Relaxed structures: Nb4W2Mo3

Biaxial strain was applied to Nb4W2Mo3 in the (0001) plane. Positive strain is tensile. Indices refer to the conventional cell of the ordered crystal (P-3m1). The atoms and the rest of the lattice relaxed, so that the only stress is the imposed one.

Nb4W2Mo3 (P-3m1), relaxed in PBEsol (VASP):
{"group": "P-3m1", "cell": {"a": 4.512, "c": 8.31}, "sites": [["Mo", "1a", 0, 0, 0], ["Mo", "2d", "1/3", "2/3", 0.4496], ["Nb", "2c", 0, 0, 0.3311], ["Nb", "2d", "1/3", "2/3", 0.1104], ["W", "2d", "1/3", "2/3", 0.773]]}

Nb4W2Mo3 (P-3m1), -1% biaxial strain in the (0001) plane, relaxed in r2SCAN (VASP):
{"group": "P-3m1", "cell": {"a": 4.498, "c": 8.489}, "sites": [["Mo", "1a", 0, 0, 0], ["Mo", "2d", "1/3", "2/3", 0.4502], ["Nb", "2c", 0, 0, 0.3307], ["Nb", "2d", "1/3", "2/3", 0.1103], ["W", "2d", "1/3", "2/3", 0.7726]]}

Nb4W2Mo3 (P-3m1), -1% biaxial strain in the (0001) plane, relaxed in PBEsol (VASP):
{"group": "P-3m1", "cell": {"a": 4.467, "c": 8.411}, "sites": [["Mo", "1a", 0, 0, 0], ["Mo", "2d", "1/3", "2/3", 0.4497], ["Nb", "2c", 0, 0, 0.3312], ["Nb", "2d", "1/3", "2/3", 0.1103], ["W", "2d", "1/3", "2/3", 0.773]]}

Nb4W2Mo3 (P-3m1), -0.5% biaxial strain in the (0001) plane, relaxed in r2SCAN (VASP):
{"group": "P-3m1", "cell": {"a": 4.52, "c": 8.438}, "sites": [["Mo", "1a", 0, 0, 0], ["Mo", "2d", "1/3", "2/3", 0.4502], ["Nb", "2c", 0, 0, 0.3306], ["Nb", "2d", "1/3", "2/3", 0.1104], ["W", "2d", "1/3", "2/3", 0.7726]]}

Nb4W2Mo3 (P-3m1), -0.5% biaxial strain in the (0001) plane, relaxed in PBEsol (VASP):
{"group": "P-3m1", "cell": {"a": 4.489, "c": 8.359}, "sites": [["Mo", "1a", 0, 0, 0], ["Mo", "2d", "1/3", "2/3", 0.4497], ["Nb", "2c", 0, 0, 0.3311], ["Nb", "2d", "1/3", "2/3", 0.1103], ["W", "2d", "1/3", "2/3", 0.773]]}

Nb4W2Mo3 (P-3m1), +0.5% biaxial strain in the (0001) plane, relaxed in r2SCAN (VASP):
{"group": "P-3m1", "cell": {"a": 4.566, "c": 8.341}, "sites": [["Mo", "1a", 0, 0, 0], ["Mo", "2d", "1/3", "2/3", 0.4501], ["Nb", "2c", 0, 0, 0.3304], ["Nb", "2d", "1/3", "2/3", 0.1105], ["W", "2d", "1/3", "2/3", 0.7725]]}

Nb4W2Mo3 (P-3m1), +0.5% biaxial strain in the (0001) plane, relaxed in PBEsol (VASP):
{"group": "P-3m1", "cell": {"a": 4.535, "c": 8.263}, "sites": [["Mo", "1a", 0, 0, 0], ["Mo", "2d", "1/3", "2/3", 0.4495], ["Nb", "2c", 0, 0, 0.331], ["Nb", "2d", "1/3", "2/3", 0.1105], ["W", "2d", "1/3", "2/3", 0.773]]}

Nb4W2Mo3 (P-3m1), +1% biaxial strain in the (0001) plane, relaxed in r2SCAN (VASP):
{"group": "P-3m1", "cell": {"a": 4.588, "c": 8.293}, "sites": [["Mo", "1a", 0, 0, 0], ["Mo", "2d", "1/3", "2/3", 0.45], ["Nb", "2c", 0, 0, 0.3303], ["Nb", "2d", "1/3", "2/3", 0.1106], ["W", "2d", "1/3", "2/3", 0.7726]]}

Nb4W2Mo3 (P-3m1), +1% biaxial strain in the (0001) plane, relaxed in PBEsol (VASP):
{"group": "P-3m1", "cell": {"a": 4.557, "c": 8.219}, "sites": [["Mo", "1a", 0, 0, 0], ["Mo", "2d", "1/3", "2/3", 0.4494], ["Nb", "2c", 0, 0, 0.3309], ["Nb", "2d", "1/3", "2/3", 0.1106], ["W", "2d", "1/3", "2/3", 0.7731]]}

Nb4W2Mo3 (P-3m1), +1% biaxial strain in the (0001) plane, other dimensions held, relaxed in r2SCAN (VASP):
{"group": "P-3m1", "cell": {"a": 4.588, "c": 8.388}, "sites": [["Mo", "1a", 0, 0, 0], ["Mo", "2d", "1/3", "2/3", 0.4504], ["Nb", "2c", 0, 0, 0.3302], ["Nb", "2d", "1/3", "2/3", 0.1105], ["W", "2d", "1/3", "2/3", 0.7724]]}

Nb4W2Mo3 (P-3m1), +1% biaxial strain in the (0001) plane, other dimensions held, relaxed in PBEsol (VASP):
{"group": "P-3m1", "cell": {"a": 4.557, "c": 8.31}, "sites": [["Mo", "1a", 0, 0, 0], ["Mo", "2d", "1/3", "2/3", 0.4498], ["Nb", "2c", 0, 0, 0.3308], ["Nb", "2d", "1/3", "2/3", 0.1105], ["W", "2d", "1/3", "2/3", 0.7729]]}
